Relaxed structures: PdNi2Se2

In PdNi2Se2, one Ni atom in 16 was replaced by Mg, Al or Pt. All runs used one cell of 40 atoms, in which the atoms and the lattice relaxed.

PdNi2Se2 (C2/m), relaxed in r2SCAN:
{"group": "C2/m", "cell": {"a": 11.92, "b": 10.489, "c": 5.653, "beta": 118.27}, "sites": [["Ni", "8j", 0.1533, 0.3468, 0.4033], ["Ni", "8j", 0.1534, 0.3469, 0.9034], ["Pd", "2a", 0, 0, 0], ["Pd", "2b", 0, 0.5, 0], ["Pd", "2c", 0, 0, 0.5], ["Pd", "2d", 0, 0.5, 0.5], ["Se", "4g", 0, 0.2461, 0], ["Se", "4i", 0.2458, 0, 0.246], ["Se", "8j", 0.1704, 0.1705, 0.6705]]}

PdNi2Se2 (C2/m), relaxed in PBEsol:
{"group": "C2/m", "cell": {"a": 11.816, "b": 10.441, "c": 5.523, "beta": 117.83}, "sites": [["Ni", "8j", 0.1541, 0.3458, 0.4042], ["Ni", "8j", 0.1543, 0.346, 0.9044], ["Pd", "2a", 0, 0, 0], ["Pd", "2b", 0, 0.5, 0], ["Pd", "2c", 0, 0, 0.5], ["Pd", "2d", 0, 0.5, 0.5], ["Se", "4g", 0, 0.2441, 0], ["Se", "4i", 0.2439, 0, 0.2442], ["Se", "8j", 0.1682, 0.1682, 0.6683]]}

Mg substituting for Ni in PdNi2Se2 (C2/m), 1 in 16, relaxed in r2SCAN:
40
Lattice="-5.2381 5.236 2.8171 5.2716 5.2448 2.8643 -0.0495 0.0456 -11.4501" pbc="T T T"
Se -1.815 1.83 -8.59
Pd -5.23 5.284 -8.613
Se -2.648 5.307 -8.591
Pd -0.018 5.195 -8.539
Se 2.719 5.193 -8.435
Ni -1.601 6.92 -7.197
Ni 1.61 6.906 -7.166
Ni -1.658 3.646 -7.136
Ni 1.586 3.616 -7.135
Se -0.012 2.612 -5.751
Se -3.475 7.057 -5.798
Se 0.006 7.932 -5.752
Pd -0.051 0.052 -5.746
Pd 0.005 5.277 -5.736
Ni -1.636 3.677 -4.35
Ni 1.591 3.651 -4.298
Ni -1.637 6.854 -4.349
Ni 1.603 6.886 -4.315
Se -1.734 1.81 -2.957
Pd 0.022 0.045 -2.861
Se -2.703 5.249 -2.91
Pd -0.012 5.26 -2.908
Se 2.638 5.271 -2.884
Se -1.814 8.697 -2.916
Se 1.772 8.721 -2.884
Pd -0.005 10.511 -2.908
Se 1.795 1.831 -2.833
Ni -1.624 3.646 -1.506
Ni -1.669 6.848 -1.525
Ni 1.598 6.86 -1.463
Ni 1.628 3.69 -1.408
Se -0.111 7.979 -0.195
Pd -0.117 5.256 -0.071
Se 0.003 2.621 -0.011
Se -3.425 3.542 0.029
Se 3.49 3.493 0.012
Ni -1.582 3.634 1.448
Ni 1.641 3.666 1.422
Mg 1.478 6.715 1.41
Ni -1.57 6.889 1.414

Mg substituting for Ni in PdNi2Se2 (C2/m), 1 in 16, relaxed in PBEsol:
40
Lattice="-5.2156 5.2181 2.7513 5.249 5.2278 2.7958 -0.0475 0.0436 -11.1761" pbc="T T T"
Se -1.787 1.793 -8.379
Pd -5.198 5.265 -8.41
Se -2.648 5.288 -8.384
Pd -0.028 5.179 -8.337
Se 2.743 5.169 -8.228
Ni -1.661 3.62 -6.963
Ni 1.586 3.599 -6.966
Ni -1.596 6.908 -7.018
Ni 1.616 6.882 -7
Se -3.48 7.014 -5.662
Pd -0.05 0.057 -5.604
Se -0.013 2.586 -5.609
Pd 0 5.26 -5.596
Pd 5.212 5.259 -5.588
Se 0.011 7.926 -5.612
Ni 1.596 3.629 -4.196
Ni -1.641 3.657 -4.243
Ni -1.638 6.844 -4.242
Ni 1.601 6.869 -4.208
Se -1.705 1.782 -2.894
Se 1.776 1.806 -2.761
Se -2.712 5.233 -2.84
Pd -0.011 5.24 -2.833
Se 2.644 5.254 -2.814
Se -1.78 8.696 -2.847
Se 1.74 8.713 -2.813
Ni -1.628 3.615 -1.476
Ni -1.665 6.835 -1.493
Ni 1.63 3.671 -1.371
Ni 1.589 6.847 -1.421
Se -0.115 7.987 -0.196
Pd -0.12 5.225 -0.068
Se 0.004 2.586 -0.013
Se -3.424 3.548 0.031
Se 3.499 3.505 0.013
Pd -5.188 5.263 -0.043
Ni -1.585 3.598 1.417
Ni 1.641 3.653 1.388
Mg 1.467 6.687 1.373
Ni -1.558 6.877 1.383

Al substituting for Ni in PdNi2Se2 (C2/m), 1 in 16, relaxed in r2SCAN:
40
Lattice="-5.2544 5.2495 2.8075 5.2621 5.2376 2.8452 -0.0394 0.0384 -11.3789" pbc="T T T"
Pd -5.229 5.28 -8.562
Pd -0.027 0.031 -8.534
Se -1.8 1.835 -8.549
Pd -0.023 5.264 -8.53
Se 2.743 5.198 -8.415
Ni -1.63 6.903 -7.153
Ni -1.651 3.646 -7.105
Ni 1.577 3.628 -7.083
Ni 1.606 6.881 -7.124
Pd -0.042 0.071 -5.697
Se -0.032 2.627 -5.689
Se -3.493 3.498 -5.71
Pd -0.03 5.271 -5.704
Se -3.49 7.065 -5.736
Se -0.006 7.918 -5.721
Ni -1.667 3.659 -4.263
Ni 1.594 3.65 -4.262
Ni -1.645 6.877 -4.305
Ni 1.613 6.896 -4.293
Se -2.704 5.277 -2.885
Pd -0.009 5.282 -2.883
Se 2.639 5.282 -2.859
Se -1.821 8.712 -2.875
Se 1.777 1.801 -2.838
Ni -1.601 3.705 -1.474
Ni -1.657 6.843 -1.479
Ni 1.613 3.665 -1.431
Ni 1.592 6.882 -1.45
Se -0.088 8.011 -0.144
Se 0.014 2.609 -0.009
Se -3.47 3.492 -0.047
Se 3.463 3.459 -0.005
Pd 5.244 5.244 0.001
Pd 0.007 5.27 -0.031
Se 3.467 7.026 0.011
Ni -1.605 3.627 1.386
Ni 1.636 3.651 1.427
Al 1.419 6.667 1.425
Ni -1.6 6.875 1.377
Se -2.628 5.245 2.817

Al substituting for Ni in PdNi2Se2 (C2/m), 1 in 16, relaxed in PBEsol:
40
Lattice="-5.233 5.2283 2.7431 5.2418 5.2184 2.7781 -0.0373 0.0369 -11.1117" pbc="T T T"
Pd -5.198 5.259 -8.362
Se -2.669 5.261 -8.357
Pd -0.026 0.034 -8.333
Se -1.774 1.801 -8.349
Se 1.739 1.792 -8.347
Pd -0.038 5.223 -8.32
Se 2.771 5.168 -8.211
Ni -1.626 6.887 -6.978
Ni 1.612 6.855 -6.977
Ni -1.661 3.616 -6.93
Ni 1.582 3.61 -6.918
Pd -0.041 0.078 -5.562
Se -0.031 2.601 -5.552
Pd -0.025 5.249 -5.566
Se 0.002 7.906 -5.589
Ni -1.67 3.633 -4.161
Ni 1.602 3.627 -4.16
Ni -1.644 6.862 -4.205
Ni 1.613 6.877 -4.191
Pd -0.008 0.012 -2.778
Se -1.757 1.766 -2.768
Se -2.712 5.26 -2.818
Pd -0.006 5.259 -2.815
Se 2.646 5.266 -2.788
Se -1.788 8.705 -2.808
Se 1.734 8.721 -2.793
Ni 1.619 3.644 -1.397
Ni -1.603 3.672 -1.442
Ni -1.651 6.831 -1.446
Ni 1.588 6.866 -1.393
Se -0.095 8.018 -0.146
Se 0.019 2.574 -0.011
Se -3.471 3.501 -0.049
Pd -0.016 5.236 -0.04
Se -3.473 7.003 -0.023
Ni -1.612 3.595 1.348
Ni -1.587 6.858 1.349
Ni 1.639 3.642 1.392
Al 1.403 6.624 1.388
Se -1.757 8.698 2.739

Pt substituting for Ni in PdNi2Se2 (C2/m), 1 in 16, relaxed in r2SCAN:
40
Lattice="-5.2447 5.2511 2.8316 5.2686 5.268 2.8449 -0.0139 0.0114 -11.3748" pbc="T T T"
Se 1.781 1.809 -8.544
Pd -0.039 5.217 -8.479
Se 2.744 5.224 -8.458
Pd -5.225 5.257 -8.54
Se -2.656 5.277 -8.526
Ni -1.637 3.647 -7.097
Ni 1.617 3.644 -7.111
Ni -1.607 6.89 -7.114
Ni 1.637 6.877 -7.115
Pd -0.018 0.035 -5.691
Se 0.002 2.606 -5.704
Se 3.457 3.474 -5.695
Pd 0.022 5.275 -5.683
Pd 5.254 5.279 -5.687
Se 3.464 7.059 -5.668
Se 0.013 7.924 -5.697
Ni -1.616 3.693 -4.318
Ni 1.614 3.65 -4.267
Ni -1.614 6.873 -4.283
Ni 1.608 6.883 -4.26
Se -1.733 1.824 -2.948
Pd -0.004 5.249 -2.864
Se -2.668 5.26 -2.848
Se 2.647 5.268 -2.844
Se 1.781 8.734 -2.848
Ni -1.618 3.613 -1.452
Ni -1.612 6.884 -1.451
Ni 1.622 3.656 -1.407
Ni 1.593 6.886 -1.426
Se -0.049 8.013 -0.086
Se 0.007 2.585 -0.007
Se 3.479 3.484 0.009
Pd -0.088 5.206 -0.045
Pd -5.228 5.265 -0.012
Se -3.435 7.06 0.003
Se -3.41 3.517 0.061
Ni 1.629 3.681 1.436
Pt 1.569 6.817 1.402
Ni -1.559 6.894 1.407
Ni -1.575 3.623 1.465

Pt substituting for Ni in PdNi2Se2 (C2/m), 1 in 16, relaxed in PBEsol:
40
Lattice="-5.2216 5.2302 2.7648 5.2458 5.2474 2.7783 -0.0144 0.0117 -11.1082" pbc="T T T"
Pd -5.2 5.236 -8.341
Pd -0.041 5.212 -8.3
Se 2.754 5.2 -8.26
Se -2.66 5.259 -8.325
Ni 1.638 6.86 -6.951
Ni -1.634 3.621 -6.933
Ni 1.613 3.62 -6.947
Ni -1.609 6.88 -6.947
Pd -0.021 0.037 -5.558
Se 0.002 2.577 -5.573
Pd 0.019 5.26 -5.561
Pd 5.229 5.253 -5.554
Se -3.471 7.002 -5.575
Se 0.014 7.913 -5.564
Se 3.468 7 -5.53
Ni 1.612 3.63 -4.173
Ni -1.617 3.683 -4.224
Ni -1.614 6.848 -4.179
Ni 1.604 6.86 -4.156
Se -1.699 1.801 -2.897
Se -2.681 5.238 -2.779
Pd -0.005 5.225 -2.787
Se 2.656 5.246 -2.778
Se -1.758 8.709 -2.798
Se 1.751 8.721 -2.783
Ni -1.627 3.589 -1.42
Ni 1.628 3.633 -1.373
Ni -1.614 6.857 -1.416
Ni 1.59 6.862 -1.395
Se -0.054 8.004 -0.086
Se 0.005 2.555 -0.007
Se 3.486 3.497 0.01
Pd -5.207 5.245 -0.011
Pd -0.07 5.18 -0.024
Se -3.445 7.014 -0.001
Se -3.414 3.536 0.075
Ni -1.574 3.591 1.442
Ni 1.631 3.646 1.405
Pt 1.584 6.816 1.37
Ni -1.569 6.879 1.374
